Relaxed structures: PtSb

In PtSb, every Sb atom was replaced by Sn or Bi. Each began in the structure of PtSb, and the atoms and the lattice relaxed within its symmetry.

PtBi (P63/mmc), held on the lattice of PtSb, relaxed in PBEsol (VASP):
{"group": "P6_3/mmc", "cell": {"a": 4.172, "c": 5.46}, "sites": [["Bi", "2c", "1/3", "2/3", 0.25], ["Pt", "2a", 0, 0, 0]]}
